CoPt3Ge2Si2 (P4mm)

This crystal was derived from CoNi3Ge2Si2 (Cmm2; itself made from NiSi by substitution) by replacing Ni by Pt.

PBEsol: plane-wave DFT (VASP), gave the structure
PET-OMat-S: machine-learned potential, relaxed for itself

Computing times, on virtual CPUs of a shared server
Method | k-points | One run
PBEsol (VASP) | 9×9×9 | not given
r2SCAN (GPAW) | 9×9×9 | 2.4 min on 8 CPUs
PET-OMat-S | n/a | under 1 s on 1 CPU
One run is the wall time to compute the 8-atom cell from scratch, at fixed geometry with those k-points, plus any analysis of its bands, orbitals and charges, which differs between methods.

The density of states is a broadened average over interpolated bands, and can be 20% or more from the value at the Fermi level itself. The properties listed below are for a state with no moment on Co.

The crystal is tetragonal (P4mm). Its primitive cell in JSON:
{"lattice_angstrom": [[0.0, 3.3689, -3.3689], [0.0, 3.3689, 3.3689], [5.02, 0.0, 0.0]], "species": ["Si", "Si", "Co", "Pt", "Pt", "Pt", "Ge", "Ge"], "fractional": [[0.5, 0.5, 0.1704], [0.0, 0.0, 0.1551], [0.0, 0.0, 0.6842], [0.0, 0.5, 0.3273], [0.5, 0.5, 0.6693], [0.5, 0.0, 0.3273], [0.0, 0.5, 0.8332], [0.5, 0.0, 0.8332]]}

At 0 K, PET-OMat-S finds a vibration that is very soft or unstable.

Method | Formation energy (eV/atom) | Volume per atom (Å³) | Density of states at E_F (states/eV per atom)
PBEsol | −0.454 | 14.24 | 0.22
PET-OMat-S | −0.376 | 14.80 | n/a

It has no band gap in PBEsol.